Relaxed structures: NbVMo2

In NbVMo2, every Mo atom was replaced by Mn or W. Each began in the structure of NbVMo2, and the atoms and the lattice relaxed within its symmetry.

NbVMo2 (Fm-3m), relaxed in LDA (GPAW):
{"group": "Fm-3m", "cell": {"a": 6.187}, "sites": [["Mo", "8c", 0.25, 0.25, 0.25], ["Nb", "4a", 0, 0, 0], ["V", "4b", 0, 0, 0.5]]}

NbVMo2 (Fm-3m), relaxed in r2SCAN+rVV10 (VASP):
{"group": "Fm-3m", "cell": {"a": 6.287}, "sites": [["Mo", "8c", 0.25, 0.25, 0.25], ["Nb", "4a", 0, 0, 0], ["V", "4b", 0, 0, 0.5]]}

NbVMo2 (Fm-3m), relaxed in mBEEF (VASP):
{"group": "Fm-3m", "cell": {"a": 6.251}, "sites": [["Mo", "8c", 0.25, 0.25, 0.25], ["Nb", "4a", 0, 0, 0], ["V", "4b", 0, 0, 0.5]]}

NbVMo2 (Fm-3m), relaxed in HSE06 (VASP):
{"group": "Fm-3m", "cell": {"a": 6.253}, "sites": [["Mo", "8c", 0.25, 0.25, 0.25], ["Nb", "4a", 0, 0, 0], ["V", "4b", 0, 0, 0.5]]}

NbVMo2 (Fm-3m), relaxed in vdW-DF-C09 (SIESTA):
{"group": "Fm-3m", "cell": {"a": 6.255}, "sites": [["Mo", "8c", 0.25, 0.25, 0.25], ["Nb", "4a", 0, 0, 0], ["V", "4b", 0, 0, 0.5]]}

NbVMn2 (Fm-3m), relaxed in r2SCAN (VASP) (doubtful: a missing or small moment may come from starting with too little spin, or none):
{"group": "Fm-3m", "cell": {"a": 5.916}, "sites": [["Mn", "8c", 0.25, 0.25, 0.25], ["Nb", "4a", 0, 0, 0], ["V", "4b", 0, 0, 0.5]]}

NbVMn2 (Fm-3m), relaxed in PBEsol (VASP):
{"group": "Fm-3m", "cell": {"a": 5.872}, "sites": [["Mn", "8c", 0.25, 0.25, 0.25], ["Nb", "4a", 0, 0, 0], ["V", "4b", 0, 0, 0.5]]}

NbVMn2 (Fm-3m), relaxed in LDA (GPAW):
{"group": "Fm-3m", "cell": {"a": 5.824}, "sites": [["Mn", "8c", 0.25, 0.25, 0.25], ["Nb", "4a", 0, 0, 0], ["V", "4b", 0, 0, 0.5]]}

NbVMn2 (Fm-3m), relaxed in r2SCAN+rVV10 (VASP):
{"group": "Fm-3m", "cell": {"a": 5.916}, "sites": [["Mn", "8c", 0.25, 0.25, 0.25], ["Nb", "4a", 0, 0, 0], ["V", "4b", 0, 0, 0.5]]}

NbVMn2 (Fm-3m), relaxed in mBEEF (VASP):
{"group": "Fm-3m", "cell": {"a": 5.911}, "sites": [["Mn", "8c", 0.25, 0.25, 0.25], ["Nb", "4a", 0, 0, 0], ["V", "4b", 0, 0, 0.5]]}

NbVMn2 (Fm-3m), relaxed in vdW-DF-C09 (SIESTA):
{"group": "Fm-3m", "cell": {"a": 5.892}, "sites": [["Mn", "8c", 0.25, 0.25, 0.25], ["Nb", "4a", 0, 0, 0], ["V", "4b", 0, 0, 0.5]]}

NbVW2 (Fm-3m), relaxed in PBEsol (VASP):
{"group": "Fm-3m", "cell": {"a": 6.263}, "sites": [["Nb", "4a", 0, 0, 0], ["V", "4b", 0, 0, 0.5], ["W", "8c", 0.25, 0.25, 0.25]]}

NbVW2 (Fm-3m), relaxed in LDA (GPAW):
{"group": "Fm-3m", "cell": {"a": 6.211}, "sites": [["Nb", "4a", 0, 0, 0], ["V", "4b", 0, 0, 0.5], ["W", "8c", 0.25, 0.25, 0.25]]}

NbVW2 (Fm-3m), relaxed in r2SCAN+rVV10 (VASP):
{"group": "Fm-3m", "cell": {"a": 6.291}, "sites": [["Nb", "4a", 0, 0, 0], ["V", "4b", 0, 0, 0.5], ["W", "8c", 0.25, 0.25, 0.25]]}

NbVW2 (Fm-3m), relaxed in mBEEF (VASP):
{"group": "Fm-3m", "cell": {"a": 6.249}, "sites": [["Nb", "4a", 0, 0, 0], ["V", "4b", 0, 0, 0.5], ["W", "8c", 0.25, 0.25, 0.25]]}

NbVW2 (Fm-3m), relaxed in HSE06 (VASP):
{"group": "Fm-3m", "cell": {"a": 6.278}, "sites": [["Nb", "4a", 0, 0, 0], ["V", "4b", 0, 0, 0.5], ["W", "8c", 0.25, 0.25, 0.25]]}

NbVW2 (Fm-3m), relaxed in vdW-DF-C09 (SIESTA):
{"group": "Fm-3m", "cell": {"a": 6.28}, "sites": [["Nb", "4a", 0, 0, 0], ["V", "4b", 0, 0, 0.5], ["W", "8c", 0.25, 0.25, 0.25]]}

NbVMn2 (Fm-3m), held on the lattice of NbVMo2, spin-polarized, relaxed in r2SCAN (VASP) (doubtful):
{"group": "Fm-3m", "cell": {"a": 6.288}, "sites": [["Mn", "8c", 0.25, 0.25, 0.25], ["Nb", "4a", 0, 0, 0], ["V", "4b", 0, 0, 0.5]]}

NbVMn2 (Fm-3m), held on the lattice of NbVMo2, spin-polarized, relaxed in PBEsol (VASP) (doubtful):
{"group": "Fm-3m", "cell": {"a": 6.239}, "sites": [["Mn", "8c", 0.25, 0.25, 0.25], ["Nb", "4a", 0, 0, 0], ["V", "4b", 0, 0, 0.5]]}

NbVMn2 (Fm-3m), held on the lattice of NbVMo2, spin-polarized, relaxed in LDA (GPAW) (doubtful):
{"group": "Fm-3m", "cell": {"a": 6.188}, "sites": [["Mn", "8c", 0.25, 0.25, 0.25], ["Nb", "4a", 0, 0, 0], ["V", "4b", 0, 0, 0.5]]}

NbVMn2 (Fm-3m), held on the lattice of NbVMo2, spin-polarized, relaxed in r2SCAN+rVV10 (VASP) (doubtful):
{"group": "Fm-3m", "cell": {"a": 6.287}, "sites": [["Mn", "8c", 0.25, 0.25, 0.25], ["Nb", "4a", 0, 0, 0], ["V", "4b", 0, 0, 0.5]]}

NbVMn2 (Fm-3m), held on the lattice of NbVMo2, spin-polarized, relaxed in mBEEF (VASP) (doubtful):
{"group": "Fm-3m", "cell": {"a": 6.251}, "sites": [["Mn", "8c", 0.25, 0.25, 0.25], ["Nb", "4a", 0, 0, 0], ["V", "4b", 0, 0, 0.5]]}

NbVMn2 (Fm-3m), held on the lattice of NbVMo2, spin-polarized, relaxed in vdW-DF-C09 (SIESTA) (doubtful):
{"group": "Fm-3m", "cell": {"a": 6.255}, "sites": [["Mn", "8c", 0.25, 0.25, 0.25], ["Nb", "4a", 0, 0, 0], ["V", "4b", 0, 0, 0.5]]}
